Relaxed structures: UCoGa

The amount of Hg in UCoGa was varied, by putting it in place of one Ga atom in cells of 27 and 18 atoms. In each cell the atoms and the lattice relaxed.

UCoGa (P-62m), spin-polarized, relaxed in PBEsol:
{"group": "P-62m", "cell": {"a": 6.432, "c": 3.952}, "sites": [["Co", "1b", 0, 0, 0.5], ["Co", "2c", "1/3", "2/3", 0], ["Ga", "3f", 0, 0.2373, 0], ["U", "3g", 0, 0.5743, 0.5]]}

UCoGa (P-62m), spin-polarized, relaxed in r2SCAN (doubtful):
{"group": "P-62m", "cell": {"a": 6.634, "c": 3.93}, "sites": [["Co", "1b", 0, 0, 0.5], ["Co", "2c", "1/3", "2/3", 0], ["Ga", "3f", 0, 0.2348, 0], ["U", "3g", 0, 0.5729, 0.5]]}

Hg substituting for Ga in UCoGa (P-62m), 11.1% Hg, spin-polarized, relaxed in PBEsol:
27
Lattice="3.2361 -5.6067 -3.9636 -6.4736 -0.0008 -3.9636 3.238 5.6085 -3.9645" pbc="T T T"
Co 0.094 0.163 -9.945
Co 3.232 -1.861 -7.893
Hg -0.776 -1.344 -7.899
Ga 1.562 0.002 -7.94
Ga -0.78 1.353 -7.94
Co -3.228 1.868 -7.893
U 3.68 0.025 -5.958
U -1.818 3.199 -5.958
U -1.896 -3.284 -5.928
U 1.445 -2.36 -5.899
U -2.766 0.071 -5.899
Co 0.149 0.257 -5.907
U 1.383 2.396 -5.948
Ga 2.439 -4.318 -3.993
Co 0.002 -3.726 -4.023
Co -3.228 -1.862 -4.023
Ga -0.765 -1.325 -4.028
Ga -4.959 -0.047 -3.993
Co 3.108 -1.92 -3.938
Ga 1.549 0.003 -3.923
Ga -0.772 1.343 -3.923
Co -3.217 1.731 -3.938
Ga 2.461 4.263 -3.922
U 1.323 -2.429 -2.017
U -2.765 -0.069 -2.017
Co -0.035 -0.06 -1.991
U 1.348 2.335 -1.998

Hg substituting for Ga in UCoGa (P-62m), 11.1% Hg, spin-polarized, relaxed in r2SCAN (doubtful):
27
Lattice="3.3654 -5.784 -3.9491 -6.6918 0.0225 -3.9491 3.3262 5.7612 -3.9488" pbc="T T T"
Co 0.092 0.16 -9.906
Co 3.35 -1.913 -7.877
Hg -0.797 -1.38 -7.886
Ga 1.592 -0.007 -7.896
Ga -0.802 1.375 -7.896
Co -3.332 1.945 -7.877
U -1.942 -3.364 -5.888
U 1.45 -2.489 -5.887
U -2.88 0.011 -5.887
U 3.799 -0.005 -5.939
Co 0.113 0.195 -5.881
U 1.422 2.463 -5.922
U -1.904 3.288 -5.939
Ga 2.556 -4.452 -3.968
Co 0.03 -3.842 -3.963
Co 3.216 -1.964 -3.956
Co -3.343 -1.895 -3.963
Ga -0.778 -1.348 -3.975
Ga -5.133 -0.012 -3.968
Co -3.309 1.803 -3.956
Ga 1.581 -0.009 -3.931
Ga -0.799 1.364 -3.931
Ga 2.545 4.409 -3.933
U 1.415 -2.489 -1.995
U -2.862 -0.019 -1.995
Co 0.002 0.003 -1.984
U 1.389 2.406 -2.012

Hg substituting for Ga in UCoGa (P-62m), 16.7% Hg, spin-polarized, relaxed in PBEsol:
{"group": "Amm2", "cell": {"a": 7.944, "b": 11.269, "c": 6.485}, "sites": [["Co", "4c", 0.256, 0, 0.9686], ["Co", "4d", 0, 0.1785, 0.5157], ["Co", "4e", 0.5, 0.1647, 0.4978], ["Ga", "2b", 0.5, 0, 0.2329], ["Ga", "4d", 0, 0.1174, 0.8813], ["Ga", "4e", 0.5, 0.1225, 0.8853], ["Hg", "2a", 0, 0, 0.2464], ["U", "4c", 0.259, 0, 0.5838], ["U", "8f", 0.25, 0.2157, 0.2139]]}

Hg substituting for Ga in UCoGa (P-62m), 16.7% Hg, spin-polarized, relaxed in r2SCAN (doubtful):
{"group": "Amm2", "cell": {"a": 7.903, "b": 11.681, "c": 6.672}, "sites": [["Co", "4c", 0.2559, 0, 0.0299], ["Co", "4d", 0, 0.1781, 0.4851], ["Co", "4e", 0.5, 0.1671, 0.5063], ["Ga", "2b", 0.5, 0, 0.7683], ["Ga", "4d", 0, 0.1172, 0.1177], ["Ga", "4e", 0.5, 0.1203, 0.1143], ["Hg", "2a", 0, 0, 0.757], ["U", "4c", 0.2573, 0, 0.4169], ["U", "8f", 0.2516, 0.2155, 0.7836]]}
